Orthorhombic Sc2Sb2SeSTe4 from first principles

This crystal was derived from BiSbSeTe2 (Imm2; itself made from Sb2Te3 by substitution) by replacing Bi by Ga, then replacing 50% of the Se by S in an ordered pattern, then replacing Ga by Sc.

Method
Structure relaxed by PBEsol in the program VASP. Relaxed separately: the machine-learned potential PET-OMat-S.

Computing times, on virtual CPUs of a shared server
Method | k-points | One run
PBEsol (VASP) | 8×8×8 | 3.9 min on 4 CPUs
PET-OMat-S | n/a | under 1 s on 1 CPU
One run is the wall time to compute the 10-atom cell from scratch, at fixed geometry with those k-points, plus any analysis of its bands, orbitals and charges, which differs between methods.

A machine-learned potential finds that this structure, once disturbed, distorts and gains at least 157 meV per atom. The density of states is a broadened average over interpolated bands, and can be 20% or more from the value at the Fermi level itself. In a related crystal, the density of states at E_F still moved on a denser k-mesh. The formation energy's elemental references include the S8 molecule.

Structure
Orthorhombic, Imm2 (No. 44), with a = 4.056 Å, b = 5.960 Å, c = 22.263 Å
S 2a (0, 0, 0.3120)
Se 2b (1/2, 0, 0.0073)
Sb 2b (1/2, 0, 0.3896), 2b (1/2, 0, 0.1985)
Te 2a (0, 0, 0.8850), 2a (0, 0, 0.0997), 2a (0, 0, 0.6995), 2a (0, 0, 0.5098)
Sc 2b (0, 1/2, 0.1044), 2b (0, 1/2, 0.2941)

Stability
At 0 K, PET-OMat-S finds it unstable, with imaginary vibration at the zone centre (down to 132i cm⁻¹).

Properties
Formation energy (eV/atom): PBEsol gives −0.460, PET-OMat-S gives −0.442
Volume per atom (Å³): PBEsol gives 26.91, PET-OMat-S gives 28.90
Density of states at E_F (states/eV per atom): PBEsol gives 0.45

It has no band gap in PBEsol, and the states at the Fermi level are mainly Sc d.